Computed properties of Ta6FeNi (Pm-3)

This crystal was derived from V6FeNi (Pm-3) by replacing V by Ta.

Method
We optimised the atoms and lattice with plane-wave PBE, keeping the symmetry. We then ran r2SCAN on the result. For comparison we relaxed it with the machine-learned potential SevenNet-l3i5.

Computing times, on virtual CPUs of a shared Intel Xeon (Granite Rapids) server
Method | k-points | One run
PBE | 8×8×8 | 64 s on 1 CPU
r2SCAN | 8×8×8 | 46 s on 1 CPU
SevenNet-l3i5 | n/a | under 1 s on 1 CPU
One run is the wall time to compute the 8-atom cell from scratch, at fixed geometry with those k-points, plus any analysis of its bands, orbitals and charges, which differs between methods.

The properties listed below are for a state with no moment on Fe or Ni. The density of states is a broadened average over interpolated bands, and can be 20% or more from the value at the Fermi level itself.

Structure
The crystal is cubic (Pm-3). Its primitive cell in POSCAR format:
Ta6FeNi
1.0
5.088 0 0
0 5.088 0
0 0 5.088
Ta Fe Ni
6 1 1
Direct
0 0.5 0.7485
0.5 0.2515 0
0.7485 0 0.5
0 0.5 0.2515
0.5 0.7485 0
0.2515 0 0.5
0.5 0.5 0.5
0 0 0

Properties
Method | Formation energy (eV/atom) | Volume per atom (Å³) | Bulk modulus (GPa) | Density of states at E_F (states/eV per atom)
PBE | −0.071 | 16.46 | n/a | 0.72
SevenNet-l3i5 | −0.025 | 16.78 | 213 | n/a
r2SCAN | n/a | n/a | n/a | 0.63

It has no band gap in PBE.

Stability
At 0 K, SevenNet-l3i5 finds no imaginary vibration in a supercell of 64 atoms.